Computed properties of Au4Co5Sn3 (P3m1)

This crystal was derived from Ni4Cu5Sn3 (P3m1; itself made from Cu3Sn by substitution) by replacing Ni by Au, then replacing Cu by Co.

How was it computed?
Structure relaxed by PBEsol in the program VASP. Relaxed separately: the machine-learned potential SevenNet-l3i5.

Computing times, on virtual CPUs of a shared server
Method | k-points | One run
PBEsol (VASP) | 8×8×3 | 5 min on 6 CPUs
SevenNet-l3i5 | n/a | under 1 s on 1 CPU
One run is the wall time to compute the 12-atom cell from scratch, at fixed geometry with those k-points, plus any analysis of its bands, orbitals and charges, which differs between methods.

An atom moved by 0.9 Å as the cell relaxed, so its bonds may not be those that it was built with. A machine-learned potential finds that this structure, once disturbed, distorts and gains at least 25 meV per atom. The density of states is a broadened average over interpolated bands, and can be 20% or more from the value at the Fermi level itself. The spins were started parallel, and another order may lie lower.

Where are the atoms?
data_Au4Co5Sn3
_symmetry_space_group_name_H-M 'P3m1'
_symmetry_Int_Tables_number 156
_cell_length_a 4.286
_cell_length_b 4.286
_cell_length_c 11.697
_cell_angle_alpha 90
_cell_angle_beta 90
_cell_angle_gamma 120
loop_
_atom_site_label
_atom_site_fract_x
_atom_site_fract_y
_atom_site_fract_z
Au1 0.6667 0.3333 0.0034
Au2 0.6667 0.3333 0.4467
Au3 0.3333 0.6667 0.5881
Au4 0 0 0.1646
Co1 0.3333 0.6667 0.8271
Co2 0 0 0.6942
Co3 0 0 0.5001
Co4 0.6667 0.3333 0.2229
Co5 0.3333 0.6667 0.0968
Sn1 0 0 0.9132
Sn2 0.6667 0.3333 0.7225
Sn3 0.3333 0.6667 0.3203

What does the calculation predict?
Property | PBEsol | SevenNet-l3i5
Formation energy (eV/atom) | 0.178 | 0.194
Spin moment per atom (μB) | 0.44 | n/a
Volume per atom (Å³) | 15.51 | 16.45
Density of states within 0.4 eV of E_F (states/eV per atom) | 1.07 | n/a

It has no band gap in PBEsol, and the states at the Fermi level are mainly Co d.

What is known of its stability?
At 0 K, SevenNet-l3i5 finds it unstable against strain. In PBEsol it is unstable against its elements.